Tetragonal NaBi2NbO6 from first principles

The starting structure is that of SrTiO3 (Pm-3m), with Ti replaced by equal parts of Bi and Nb and Sr replaced by equal parts of Na and Bi in one ordered arrangement.

Method
The geometry is from PBE (GPAW, 800 eV cutoff) under symmetry constraints. Single-point runs followed with G0W0@PBE (VASP).

Computing times, on virtual CPUs of a shared server
Method | k-points | One run
PBE (GPAW) | 7×7×3 | 2.8 min on 2 CPUs
r2SCAN (VASP) | 7×7×3 | not given
HSE06@PBE (GPAW) | 4×4×2 | 3.4 min on 4 CPUs
G0W0@PBE (VASP) | 3×3×1 | not given
One run is the wall time to compute the 10-atom cell from scratch, at fixed geometry with those k-points, plus any analysis of its bands, orbitals and charges, which differs between methods.

A machine-learned potential finds that this structure, once disturbed, distorts and gains at least 111 meV per atom. The G0W0@PBE k-mesh misses a band edge, which was reached by a step of 0.13 eV along the PBE bands. Spin-orbit coupling is left out of the properties listed below, though the crystal holds Bi.

Structure
The crystal is tetragonal (P4mm). Its primitive cell in JSON:
{"lattice_angstrom": [[3.9647, 0.0, 0.0], [0.0, 3.9647, 0.0], [0.0, 0.0, 9.583]], "species": ["O", "O", "O", "O", "O", "O", "Na", "Nb", "Bi", "Bi"], "fractional": [[0.0, 0.5, 0.2434], [0.5, 0.0, 0.2434], [0.5, 0.5, 0.0338], [0.0, 0.5, 0.6745], [0.5, 0.0, 0.6745], [0.5, 0.5, 0.4533], [0.0, 0.0, 0.093], [0.5, 0.5, 0.2529], [0.5, 0.5, 0.7956], [0.0, 0.0, 0.5357]]}

Properties
Method | Band gap (eV) | Formation energy (eV/atom) | Volume per atom (Å³) | Harmonic-mean electron mass (m_e)
PBE | 1.44 | −1.716 | 15.06 | 0.429
G0W0@PBE | 2.27 | n/a | n/a | n/a

In PBE the gap is indirect; the valence edge is mainly O p; the conduction edge is mainly Nb d.

Stability
At 0 K, the machine-learned potential SevenNet-l3i5 finds it unstable, with imaginary vibration at the zone centre (down to 145i cm⁻¹).